Crystal record: Sr2MnPt2O7 (P-421m)

The starting structure is that of Sr2CoGe2O7 (P-421m), with Co replaced by Mn, and Ge replaced by Pt.

VASP relaxed the atoms and the lattice in PBE+U, with PBE PAW potentials (O, Mn_pv, Sr_sv, Pt), a 520 eV cutoff, Gaussian smearing of 0.05 eV, U = 3.9 eV on Mn d and 3×3×4 k-points along the computed cell's own vectors. r2SCAN was run once at that geometry, with no U, from the same starting spins. The spins are collinear and spin–orbit coupling is left out, so no moment has an orbital part. An atom's moment is the part within a sphere round it, so the atoms' moments needn't add up to the cell's. In a test, such moments on V to Ni lay typically 0.2 to 0.4 μB from measured ordered moments. In a test, a search of spin orders like the one below ended with antiparallel spins for three in four known antiferromagnets, and with parallel ones for seven in eight ferromagnets.

Computing times, on virtual CPUs of a shared server
Method | k-points | Work | Runs | Total CPU time
PBE+U (VASP) | 3×3×4 | 1 cell of 24 atoms, relaxed | 8 | 3.6 h
r2SCAN (VASP) | 3×3×4 | 1 cell of 24 atoms, fixed geometry | 1 | 62 min
A total includes any relaxation, mostly from another method's geometry, and further runs for band edges, spin states, other properties or references, whose cells and meshes can differ.

In a metal, r2SCAN tends to overstate moments. The PBE+U formation energy is against the pure elements, each relaxed by the same method but with no U on Mn. It includes the fitted corrections of Wang et al. (2021) that the Materials Project uses: −0.687 eV for each O and −1.668 eV for each Mn. In a test on known compounds, such values lay typically 0.05 eV per atom from measured enthalpies, and over 0.18 in one case of ten. It doesn't show whether the crystal is stable against other compounds.

Net spin moment of the 24-atom cell: PBE+U gives 6.27 μB, r2SCAN gives 6.00 μB
Formation energy: PBE+U gives −1.672 eV/atom
Volume: PBE+U gives 15.76 Å³ per atom

In PBE+U the state given has parallel spins, and no gap or one of under 0.1 eV. Its spins started with sizes of 5 μB on Mn. The crystal was first relaxed from a start with parallel spins, and one other pattern of signs was then tried at that geometry. The first state is the one given. The other had antiparallel spins that cancel, and lay 3 meV per atom of Mn above it. So small a difference leaves the true order open. The relaxation kept the symmetry of the atoms and their starting spins. Any distortions of under 0.02 Å were then averaged out.

The crystal is tetragonal, P-421m (No. 113), with a = 8.029 Å, c = 5.866 Å. These and the sites are of the conventional cell, and the computed one has 24 atoms.

Element | Site | Position | Spin moment in PBE+U (μB) | Spin moment in r2SCAN (μB)
O | 2c | 0, 1/2, 0.2173 | −0.02 | −0.02
O | 4e | 0.6433, 0.1433, 0.2094 | −0.08 | −0.08
O | 8f | 0.0681, 0.1736, 0.2828 | −0.09 | −0.05
Mn | 2b | 0, 0, 1/2 | 4.09 | 3.71
Sr | 4e | 0.3251, 0.1749, 0.0265 | 0.00 | 0.00
Pt | 4e | 0.1163, 0.3837, 0.4737 | −0.23 | −0.22